Relaxed structures: MgZnMo2O8

In MgZnMo2O8, one Mo atom in 4 (site 1 of 2) was replaced by V or Ta. All runs used one cell of 24 atoms, in which the atoms and the lattice relaxed.

MgZnMo2O8 (P2), relaxed in r2SCAN (VASP):
{"group": "P2", "cell": {"a": 4.685, "b": 5.715, "c": 4.886, "beta": 90.04}, "sites": [["Mg", "1a", 0, 0.6751, 0], ["Mo", "1c", 0.5, 0.1891, 0], ["Mo", "1d", 0.5, 0.8108, 0.5], ["O", "2e", 0.2435, 0.3797, 0.1517], ["O", "2e", 0.2441, 0.6237, 0.6548], ["O", "2e", 0.2824, 0.1076, 0.689], ["O", "2e", 0.2837, 0.8944, 0.1895], ["Zn", "1b", 0, 0.3143, 0.5]]}

V substituting for Mo (site 1 of 2) in MgZnMo2O8 (P2), 1 in 4, spin-polarized, relaxed in r2SCAN (VASP):
24
Lattice="-4.6041 0 -4.8877 4.6771 0 -4.8616 4.6406 -5.7055 0.0131" pbc="T T T"
O 1.272 -2.17 -8.999
O 3.558 -3.594 -8.042
V 4.695 -4.615 -7.299
Zn 2.428 -1.836 -7.318
O 1.25 -3.555 -6.565
O 5.832 -3.594 -6.556
O 1.068 -0.625 -6.414
O 3.699 -5.082 -5.778
O -1.163 -2.17 -5.625
O 3.486 -2.149 -5.595
Mg 2.357 -3.839 -4.868
Mg 6.997 -3.842 -4.855
Mo 0.052 -1.06 -4.926
Mo 4.662 -1.06 -4.81
O 1.228 -2.149 -4.142
O 1.014 -5.082 -3.958
O 5.676 -5.101 -3.949
O -0.996 -0.594 -3.373
O 3.645 -0.625 -3.322
O 3.464 -3.555 -3.171
Mo 4.659 -4.637 -2.424
Zn 2.285 -1.836 -2.419
O 1.032 -0.594 -1.502
O 3.642 -5.101 -0.899

V substituting for Mo (site 1 of 2) in MgZnMo2O8 (P2), 1 in 4, spin-polarized, relaxed in PBEsol (VASP):
24
Lattice="-4.5988 0 -4.8759 4.6799 0 -4.8576 4.6393 -5.6845 0.0091" pbc="T T T"
O 1.286 -2.16 -8.984
O 3.551 -3.574 -8.015
V 4.7 -4.597 -7.291
Zn 2.441 -1.839 -7.303
O 5.85 -3.574 -6.567
O 1.257 -3.545 -6.558
O 1.083 -0.622 -6.419
O 3.728 -5.069 -5.767
O -1.164 -2.16 -5.617
O 3.484 -2.128 -5.578
Mg 2.36 -3.843 -4.862
Mg 7 -3.826 -4.853
Mo 0.051 -1.039 -4.93
Mo 4.669 -1.039 -4.794
O 1.237 -2.128 -4.146
O 0.992 -5.069 -3.957
O 5.679 -5.09 -3.948
O -0.988 -0.591 -3.362
O 3.638 -0.622 -3.305
O 3.463 -3.545 -3.166
Mo 4.66 -4.632 -2.424
Zn 2.279 -1.839 -2.422
O 1.028 -0.591 -1.505
O 3.641 -5.09 -0.9

Ta substituting for Mo (site 1 of 2) in MgZnMo2O8 (P2), 1 in 4, spin-polarized, relaxed in r2SCAN (VASP):
24
Lattice="-4.6495 0 -4.9692 4.6965 0 -4.9173 4.673 -5.7106 0.0259" pbc="T T T"
O 1.235 -2.153 -9.129
O 3.443 -3.505 -8.16
Ta 4.708 -4.649 -7.389
Zn 2.401 -1.876 -7.393
O 1.212 -3.57 -6.631
O 1.06 -0.635 -6.486
O 3.695 -5.106 -5.763
O -1.164 -2.153 -5.701
O 3.496 -2.153 -5.65
Mg 2.36 -3.839 -4.93
Mg 7.033 -3.826 -4.904
Mo 0.005 -1.061 -4.94
Mo 4.715 -1.061 -4.92
O 1.224 -2.153 -4.211
O 1.025 -5.106 -4.098
O 5.712 -5.103 -3.963
O -0.996 -0.627 -3.395
O 3.66 -0.635 -3.374
O 3.508 -3.57 -3.23
Zn 2.319 -1.876 -2.468
Mo 4.685 -4.638 -2.446
O 1.277 -3.505 -1.701
O 1.02 -0.627 -1.548
O 3.657 -5.103 -0.929

Ta substituting for Mo (site 1 of 2) in MgZnMo2O8 (P2), 1 in 4, spin-polarized, relaxed in PBEsol (VASP):
24
Lattice="-4.6501 0 -4.9594 4.6981 0 -4.9086 4.6741 -5.6958 0.0254" pbc="T T T"
O 1.237 -2.143 -9.115
O 3.438 -3.495 -8.135
Ta 4.71 -4.643 -7.376
Zn 2.404 -1.871 -7.38
O 1.215 -3.563 -6.624
O 1.064 -0.631 -6.483
O 3.706 -5.099 -5.747
O -1.165 -2.143 -5.687
O 3.492 -2.141 -5.637
Mg 2.361 -3.831 -4.921
Mg 7.035 -3.817 -4.896
Mo 0.009 -1.044 -4.935
Mo 4.713 -1.044 -4.908
O 1.23 -2.141 -4.206
O 1.016 -5.099 -4.095
O 5.71 -5.098 -3.962
O -0.993 -0.623 -3.381
O 3.658 -0.631 -3.36
O 3.507 -3.563 -3.219
Zn 2.318 -1.871 -2.462
Mo 4.686 -4.64 -2.442
O 1.284 -3.495 -1.708
O 1.017 -0.623 -1.553
O 3.662 -5.098 -0.921
